Computed properties of Mg2ZnCd2S2Te3 (Cm)

This crystal was built from Cd5S2Te3 (Imm2; itself made from CdTe by substitution) by replacing 40% of the Cd by Zn in an ordered pattern, then replacing Zn by Mg, then replacing 33.3% of the Cd by Zn in an ordered pattern.

How was it computed?
r2SCAN: meta-GGA DFT (our DFT code), gave the structure
G0W0@HSE06: many-body GW (VASP), at the r2SCAN geometry

Computing times, on virtual CPUs of a shared AMD EPYC server
Method | k-points | One run
r2SCAN (our DFT code) | 6×6×6 | 3.4 min on 1 CPU
r2SCAN+D3(BJ)-ATM (our DFT code) | 6×6×6 | 2.1 min on 1 CPU
HSE06 (our DFT code) | 4×4×4 | 2 min on 4 CPUs
DD-r2SCANH (VASP) | 4×4×4 | not given
G0W0@HSE06 (VASP) | 2×2×2 | not given
evGW0@r2SCAN (VASP) | 2×2×2 | not given
One run is the wall time to compute the 10-atom cell from scratch, at fixed geometry with those k-points, plus any analysis of its bands, orbitals and charges, which differs between methods. One run of DD-r2SCANH (VASP) leaves out the run for its permittivity.

The G0W0@HSE06 gap is rough, as its basis and k-mesh aren't fully converged. Spin-orbit coupling is left out of the properties listed below, though the crystal holds Te. The formation energy's elemental references include the S8 molecule.

Where are the atoms?
Monoclinic, Cm (No. 8), with a = 22.853 Å, b = 4.322 Å, c = 6.015 Å, β = 104.9°
S 2a (0.2095, 0, 0.438), 2a (0.7953, 0, 0.069)
Mg 2a (0.8856, 0, 0.920), 2a (0.1137, 0, 0.138)
Zn 2a (0.2914, 0, 0.267)
Cd 2a (0.4973, 0, 0.521), 2a (0.7132, 0, 0.682)
Te 2a (0.3853, 0, 0.633), 2a (0.6092, 0, 0.852), 2a (0.9997, 0, 0.228)

What does the calculation predict?
Band gap (eV): r2SCAN gives 1.30, G0W0@HSE06 gives 2.21
Formation energy (eV/atom): r2SCAN gives −0.869
Volume per atom (Å³): r2SCAN gives 28.71
Mean static permittivity: r2SCAN gives 9.4

In r2SCAN the gap is nearly direct; the valence edge is mainly Te p. The self-consistent evGW0@r2SCAN in the program VASP gives a band gap of 2.15 eV. LDA in the program VASP disagrees on the band gap, giving 0.62 eV. PBEsol in our DFT code disagrees on the band gap, giving 0.74 eV. Local-orbital PBEsol in the program CP2K has no result, as it failed a test of convergence. mBEEF in the program VASP has no result, as its relaxation didn't settle in 14 steps.

What is known of its stability?
At 0 K, r2SCAN finds no imaginary vibration at the zone centre. Its r2SCAN energy of mixing from Mg2Cd3S2Te3 and Mg2Zn3S2Te3 in the Imm2 structure is +7 meV/atom.